Relaxed structures: Ta2RhAl3

In Ta2RhAl3, one Ta atom in 12 was replaced by V or Nb. All runs used one cell of 36 atoms, in which the atoms and the lattice relaxed.

V substituting for Ta in Ta2RhAl3 (P63/mmc), 1 in 12, relaxed in r2SCAN:
{"group": "R3", "cell": {"a": 8.904, "c": 23.799}, "sites": [["Al", "9b", 0, 0.8366, 0.2507], ["Al", "9b", 0.0001, 0.8365, 0.5832], ["Al", "9b", 0.001, 0.4976, 0.0829], ["Al", "9b", 0.1635, 0.3334, 0.75], ["Al", "9b", 0.1638, 0.1636, 0.9166], ["Al", "9b", 0.1642, 0.3343, 0.0829], ["Rh", "9b", 0.0004, 0.6669, 0.1665], ["Rh", "9b", 0.0004, 0.6667, 0.9999], ["Ta", "3a", 0, 0, 0.0235], ["Ta", "3a", 0, 0, 0.1435], ["Ta", "3a", 0, 0, 0.4755], ["Ta", "3a", 0, 0, 0.6901], ["Ta", "3a", 0, 0, 0.8099], ["Ta", "9b", 0.0001, 0.3324, 0.3101], ["Ta", "9b", 0.0002, 0.333, 0.1901], ["V", "3a", 0, 0, 0.3587]]}

V substituting for Ta in Ta2RhAl3 (P63/mmc), 1 in 12, relaxed in PBEsol:
{"group": "R3", "cell": {"a": 8.884, "c": 23.68}, "sites": [["Al", "9b", 0.0001, 0.8369, 0.2507], ["Al", "9b", 0.0001, 0.8366, 0.5832], ["Al", "9b", 0.0011, 0.4975, 0.0829], ["Al", "9b", 0.1633, 0.3334, 0.75], ["Al", "9b", 0.1636, 0.1635, 0.9166], ["Al", "9b", 0.1641, 0.3345, 0.0829], ["Rh", "9b", 0.0004, 0.6667, 0.9999], ["Rh", "9b", 0.0004, 0.667, 0.1665], ["Ta", "3a", 0, 0, 0.0236], ["Ta", "3a", 0, 0, 0.1433], ["Ta", "3a", 0, 0, 0.4754], ["Ta", "3a", 0, 0, 0.6903], ["Ta", "3a", 0, 0, 0.8098], ["Ta", "9b", 0.0001, 0.3327, 0.31], ["Ta", "9b", 0.0002, 0.3331, 0.1902], ["V", "3a", 0, 0, 0.3589]]}

V substituting for Ta in Ta2RhAl3 (P63/mmc), 1 in 12, relaxed in HSE06:
{"group": "R3", "cell": {"a": 8.902, "c": 23.727}, "sites": [["Al", "9b", 0, 0.4969, 0.9165], ["Al", "9b", 0.0003, 0.8364, 0.4169], ["Al", "9b", 0.001, 0.4977, 0.5839], ["Al", "9b", 0.1636, 0.1635, 0.0825], ["Al", "9b", 0.1638, 0.1635, 0.7502], ["Al", "9b", 0.1644, 0.3344, 0.5839], ["Rh", "9b", 0.0001, 0.666, 0.0001], ["Rh", "9b", 0.0003, 0.6676, 0.8335], ["Ta", "3a", 0, 0, 0.19], ["Ta", "3a", 0, 0, 0.3095], ["Ta", "3a", 0, 0, 0.5237], ["Ta", "3a", 0, 0, 0.6429], ["Ta", "3a", 0, 0, 0.8587], ["Ta", "9b", 0, 0.3325, 0.143], ["Ta", "9b", 0.0019, 0.3352, 0.69], ["V", "3a", 0, 0, 0.9741]]}

Nb substituting for Ta in Ta2RhAl3 (P63/mmc), 1 in 12, relaxed in r2SCAN:
{"group": "R3", "cell": {"a": 8.921, "c": 23.859}, "sites": [["Al", "9b", 0, 0.8361, 0.2502], ["Al", "9b", 0, 0.8364, 0.9165], ["Al", "9b", 0.0004, 0.4973, 0.7499], ["Al", "9b", 0.1636, 0.3334, 0.7501], ["Al", "9b", 0.1636, 0.1636, 0.5833], ["Al", "9b", 0.1639, 0.3337, 0.4166], ["Nb", "3a", 0, 0, 0.3571], ["Rh", "9b", 0.0002, 0.6668, 0.1667], ["Rh", "9b", 0.0013, 0.6679, 0.6666], ["Ta", "3a", 0, 0, 0.0234], ["Ta", "3a", 0, 0, 0.1433], ["Ta", "3a", 0, 0, 0.4766], ["Ta", "3a", 0, 0, 0.6901], ["Ta", "3a", 0, 0, 0.8099], ["Ta", "9b", 0.0001, 0.3333, 0.1901], ["Ta", "9b", 0.0001, 0.3333, 0.6432]]}

Nb substituting for Ta in Ta2RhAl3 (P63/mmc), 1 in 12, relaxed in PBEsol:
{"group": "R3", "cell": {"a": 8.901, "c": 23.728}, "sites": [["Al", "9b", 0, 0.8363, 0.2502], ["Al", "9b", 0, 0.8365, 0.9165], ["Al", "9b", 0.0003, 0.4971, 0.7499], ["Al", "9b", 0.1634, 0.3334, 0.7501], ["Al", "9b", 0.1635, 0.1634, 0.5833], ["Al", "9b", 0.1637, 0.3337, 0.4166], ["Nb", "3a", 0, 0, 0.3573], ["Rh", "9b", 0.0003, 0.6668, 0.1667], ["Rh", "9b", 0.0012, 0.6678, 0.6666], ["Ta", "3a", 0, 0, 0.0236], ["Ta", "3a", 0, 0, 0.1431], ["Ta", "3a", 0, 0, 0.4764], ["Ta", "3a", 0, 0, 0.6902], ["Ta", "3a", 0, 0, 0.8097], ["Ta", "9b", 0, 0.3334, 0.8569], ["Ta", "9b", 0.0002, 0.3334, 0.6431]]}

Nb substituting for Ta in Ta2RhAl3 (P63/mmc), 1 in 12, relaxed in HSE06:
{"group": "R3", "cell": {"a": 8.917, "c": 23.798}, "sites": [["Al", "9b", 0, 0.8363, 0.4168], ["Al", "9b", 0, 0.8363, 0.7501], ["Al", "9b", 0.0001, 0.497, 0.9165], ["Al", "9b", 0.0002, 0.4973, 0.2501], ["Al", "9b", 0.164, 0.3336, 0.9168], ["Al", "9b", 0.164, 0.164, 0.0831], ["Nb", "3a", 0, 0, 0.9759], ["Rh", "9b", 0, 0.6651, 0.0001], ["Rh", "9b", 0.0002, 0.6671, 0.8333], ["Ta", "3a", 0, 0, 0.1903], ["Ta", "3a", 0, 0, 0.3097], ["Ta", "3a", 0, 0, 0.5237], ["Ta", "3a", 0, 0, 0.643], ["Ta", "3a", 0, 0, 0.8571], ["Ta", "9b", 0, 0.3331, 0.143], ["Ta", "9b", 0, 0.333, 0.0236]]}
